Tetragonal LaScAl2 from first principles

The starting structure is a calculated one from the Alexandria database (agm003168968).

How was it computed?
The geometry is from r2SCAN (our DFT code, 500 eV cutoff) under symmetry constraints. Values from PBEsol (our DFT code), the machine-learned potential PET-OMat-S and the hybrid HSE06 (our DFT code) follow a separate relaxation.

Computing times, on virtual CPUs of a shared AMD EPYC server
Method | k-points | One run
r2SCAN (our DFT code) | 10×10×5 | 19 s on 1 CPU
r2SCAN (VASP) | 10×10×5 | not given
PBEsol (our DFT code) | 10×10×5 | 18 s on 1 CPU
MS-PBEl (VASP) | 10×10×5 | not given
SCAN (VASP) | 10×10×5 | not given
HSE06 (our DFT code) | 10×10×5 | 22 s on 4 CPUs
PET-OMat-S | n/a | under 1 s on 1 CPU
One run is the wall time to compute the 4-atom cell from scratch, at fixed geometry with those k-points, plus any analysis of its bands, orbitals and charges, which differs between methods.

HSE06 tends to make a metal's bands too wide and its moments too large, so a GGA is often nearer to measurement. The density of states is a broadened average over interpolated bands, and can be 20% or more from the value at the Fermi level itself. The k-mesh alone can make changes of about 3% in the density of states, so its trend here is hardly resolved.

What does the calculation predict?
Method | Formation energy (eV/atom) | Bulk modulus (GPa) | Density of states within 0.4 eV of E_F (states/eV per atom) | Shear modulus (GPa)
r2SCAN | −0.435 | n/a | 0.57 | n/a
PBEsol | −0.401 | 65 | 0.61 | 38
PET-OMat-S | −0.399 | 61 | n/a | 31
HSE06 | −0.464 | 63 | 0.43 | 39

What is known of its stability?
At 0 K, PBEsol finds no imaginary vibration at the zone centre, though PET-OMat-S finds it unstable, with imaginary vibration in a supercell of 16 atoms (down to 35i cm⁻¹).

Where are the atoms?
The crystal is tetragonal, P4/mmm (No. 123), with a = 3.586 Å, c = 7.245 Å. Its sites are Al 2h (1/2, 1/2, 0.295); Sc 1b (0, 0, 1/2); La 1a (0, 0, 0).